Relaxed structures: Ti4VAl2C3

In Ti4VAl2C3, one C atom in 12 (site 2 of 3) was replaced by N or Si. All runs used one cell of 40 atoms, in which the atoms and the lattice relaxed.

Ti4VAl2C3 (R3m), relaxed in r2SCAN:
{"group": "R3m", "cell": {"a": 3.031, "c": 47.984}, "sites": [["Al", "3a", 0, 0, 0.402], ["Al", "3a", 0, 0, 0.5969], ["C", "3a", 0, 0, 0.002], ["C", "3a", 0, 0, 0.1392], ["C", "3a", 0, 0, 0.8599], ["Ti", "3a", 0, 0, 0.2159], ["Ti", "3a", 0, 0, 0.3109], ["Ti", "3a", 0, 0, 0.4994], ["Ti", "3a", 0, 0, 0.783], ["V", "3a", 0, 0, 0.6907]]}

Ti4VAl2C3 (R3m), relaxed in PBEsol:
{"group": "R3m", "cell": {"a": 3.015, "c": 47.675}, "sites": [["Al", "3a", 0, 0, 0.4032], ["Al", "3a", 0, 0, 0.5979], ["C", "3a", 0, 0, 0.1402], ["C", "3a", 0, 0, 0.8607], ["C", "3a", 0, 0, 0.998], ["Ti", "3a", 0, 0, 0.2169], ["Ti", "3a", 0, 0, 0.5006], ["Ti", "3a", 0, 0, 0.689], ["Ti", "3a", 0, 0, 0.7842], ["V", "3a", 0, 0, 0.3093]]}

Ti4VAl2C3 (R3m), relaxed in HSE06:
{"group": "R3m", "cell": {"a": 3.017, "c": 47.742}, "sites": [["Al", "3a", 0, 0, 0.4031], ["Al", "3a", 0, 0, 0.5981], ["C", "3a", 0, 0, 0.1401], ["C", "3a", 0, 0, 0.8608], ["C", "3a", 0, 0, 0.9979], ["Ti", "3a", 0, 0, 0.2169], ["Ti", "3a", 0, 0, 0.5006], ["Ti", "3a", 0, 0, 0.689], ["Ti", "3a", 0, 0, 0.7842], ["V", "3a", 0, 0, 0.3093]]}

N substituting for C (site 2 of 3) in Ti4VAl2C3 (R3m), 1 in 12, relaxed in r2SCAN:
{"group": "R3m", "cell": {"a": 6.049, "c": 47.914}, "sites": [["Al", "3a", 0, 0, 0.4024], ["Al", "3a", 0, 0, 0.5967], ["Al", "9b", 0.0002, 0.5001, 0.5968], ["Al", "9b", 0.1674, 0.3349, 0.7356], ["C", "3a", 0, 0, 0.0021], ["C", "3a", 0, 0, 0.8596], ["C", "9b", 0.0006, 0.5003, 0.8597], ["C", "9b", 0.1667, 0.3334, 0.3354], ["C", "9b", 0.1667, 0.3334, 0.4725], ["N", "3a", 0, 0, 0.1393], ["Ti", "3a", 0, 0, 0.2159], ["Ti", "3a", 0, 0, 0.3109], ["Ti", "3a", 0, 0, 0.4993], ["Ti", "3a", 0, 0, 0.7827], ["Ti", "9b", 0, 0.5, 0.3109], ["Ti", "9b", 0.0001, 0.5001, 0.4993], ["Ti", "9b", 0.0024, 0.5012, 0.7831], ["Ti", "9b", 0.1668, 0.3337, 0.5491], ["V", "3a", 0, 0, 0.6911], ["V", "9b", 0.1667, 0.3334, 0.0243]]}

N substituting for C (site 2 of 3) in Ti4VAl2C3 (R3m), 1 in 12, relaxed in PBEsol:
{"group": "R3m", "cell": {"a": 6.017, "c": 47.602}, "sites": [["Al", "3a", 0, 0, 0.4033], ["Al", "3a", 0, 0, 0.5975], ["Al", "9b", 0.0013, 0.5007, 0.5976], ["Al", "9b", 0.1668, 0.3336, 0.7366], ["C", "3a", 0, 0, 0.1405], ["C", "3a", 0, 0, 0.9979], ["C", "9b", 0.0001, 0.5, 0.9979], ["C", "9b", 0.0001, 0.5001, 0.8608], ["C", "9b", 0.1669, 0.3338, 0.4738], ["N", "3a", 0, 0, 0.8607], ["Ti", "3a", 0, 0, 0.2172], ["Ti", "3a", 0, 0, 0.5007], ["Ti", "3a", 0, 0, 0.689], ["Ti", "3a", 0, 0, 0.7842], ["Ti", "9b", 0.0004, 0.5002, 0.5007], ["Ti", "9b", 0.0005, 0.5002, 0.7844], ["Ti", "9b", 0.1667, 0.3333, 0.0223], ["Ti", "9b", 0.1679, 0.3359, 0.5501], ["V", "3a", 0, 0, 0.309], ["V", "9b", 0, 0.5, 0.309]]}

N substituting for C (site 2 of 3) in Ti4VAl2C3 (R3m), 1 in 12, relaxed in HSE06:
{"group": "R3m", "cell": {"a": 6.018, "c": 47.691}, "sites": [["Al", "3a", 0, 0, 0.4023], ["Al", "3a", 0, 0, 0.5967], ["Al", "9b", 0.0002, 0.5001, 0.5967], ["Al", "9b", 0.1674, 0.3348, 0.7355], ["C", "3a", 0, 0, 0.0022], ["C", "3a", 0, 0, 0.8596], ["C", "9b", 0.0006, 0.5003, 0.8597], ["C", "9b", 0.1667, 0.3334, 0.3356], ["C", "9b", 0.1667, 0.3334, 0.4725], ["N", "3a", 0, 0, 0.1393], ["Ti", "3a", 0, 0, 0.2158], ["Ti", "3a", 0, 0, 0.311], ["Ti", "3a", 0, 0, 0.4992], ["Ti", "3a", 0, 0, 0.7827], ["Ti", "9b", 0, 0.5, 0.311], ["Ti", "9b", 0.0001, 0.5001, 0.4992], ["Ti", "9b", 0.0023, 0.5011, 0.7832], ["Ti", "9b", 0.1669, 0.3337, 0.549], ["V", "3a", 0, 0, 0.6911], ["V", "9b", 0.1667, 0.3334, 0.0244]]}

Si substituting for C (site 2 of 3) in Ti4VAl2C3 (R3m), 1 in 12, relaxed in r2SCAN:
{"group": "R3m", "cell": {"a": 6.137, "c": 48.121}, "sites": [["Al", "3a", 0, 0, 0.4026], ["Al", "3a", 0, 0, 0.6003], ["Al", "9b", 0.0018, 0.5009, 0.4028], ["Al", "9b", 0.1713, 0.3426, 0.9319], ["C", "3a", 0, 0, 0.1385], ["C", "3a", 0, 0, 0.9983], ["C", "9b", 0.0017, 0.5008, 0.1392], ["C", "9b", 0.1668, 0.3336, 0.3317], ["C", "9b", 0.1669, 0.3337, 0.1938], ["Si", "3a", 0, 0, 0.8621], ["Ti", "3a", 0, 0, 0.2163], ["Ti", "3a", 0, 0, 0.5002], ["Ti", "3a", 0, 0, 0.6889], ["Ti", "3a", 0, 0, 0.784], ["Ti", "9b", 0.0002, 0.5001, 0.689], ["Ti", "9b", 0.0322, 0.5161, 0.2194], ["Ti", "9b", 0.1686, 0.3372, 0.1164], ["Ti", "9b", 0.1747, 0.3494, 0.8322], ["V", "3a", 0, 0, 0.3101], ["V", "9b", 0.1673, 0.3345, 0.6432]]}

Si substituting for C (site 2 of 3) in Ti4VAl2C3 (R3m), 1 in 12, relaxed in PBEsol:
{"group": "R3m", "cell": {"a": 6.103, "c": 47.79}, "sites": [["Al", "3a", 0, 0, 0.4026], ["Al", "3a", 0, 0, 0.6004], ["Al", "9b", 0.0017, 0.5009, 0.4029], ["Al", "9b", 0.1705, 0.341, 0.9318], ["C", "3a", 0, 0, 0.1385], ["C", "3a", 0, 0, 0.9984], ["C", "9b", 0.0014, 0.5007, 0.1394], ["C", "9b", 0.1668, 0.3335, 0.3317], ["C", "9b", 0.1668, 0.3336, 0.1937], ["Si", "3a", 0, 0, 0.862], ["Ti", "3a", 0, 0, 0.2162], ["Ti", "3a", 0, 0, 0.5001], ["Ti", "3a", 0, 0, 0.6888], ["Ti", "3a", 0, 0, 0.7841], ["Ti", "9b", 0.0001, 0.5001, 0.6889], ["Ti", "9b", 0.0332, 0.5166, 0.2193], ["Ti", "9b", 0.1688, 0.3375, 0.1165], ["Ti", "9b", 0.1751, 0.3502, 0.8321], ["V", "3a", 0, 0, 0.3102], ["V", "9b", 0.1673, 0.3346, 0.6432]]}

Si substituting for C (site 2 of 3) in Ti4VAl2C3 (R3m), 1 in 12, relaxed in HSE06:
{"group": "R3m", "cell": {"a": 6.11, "c": 47.862}, "sites": [["Al", "3a", 0, 0, 0.3996], ["Al", "3a", 0, 0, 0.5974], ["Al", "9b", 0.0085, 0.5043, 0.4014], ["Al", "9b", 0.1675, 0.3349, 0.9305], ["C", "3a", 0, 0, 0.0017], ["C", "3a", 0, 0, 0.8615], ["C", "9b", 0.0002, 0.5001, 0.0018], ["C", "9b", 0.0005, 0.5003, 0.1395], ["C", "9b", 0.1675, 0.335, 0.1941], ["Si", "3a", 0, 0, 0.138], ["Ti", "3a", 0, 0, 0.2159], ["Ti", "3a", 0, 0, 0.3113], ["Ti", "3a", 0, 0, 0.4998], ["Ti", "3a", 0, 0, 0.7837], ["Ti", "9b", 0.004, 0.502, 0.2168], ["Ti", "9b", 0.0166, 0.5083, 0.5011], ["Ti", "9b", 0.1667, 0.3335, 0.6444], ["Ti", "9b", 0.1825, 0.365, 0.1141], ["V", "3a", 0, 0, 0.6898], ["V", "9b", 0.0014, 0.5007, 0.6901]]}
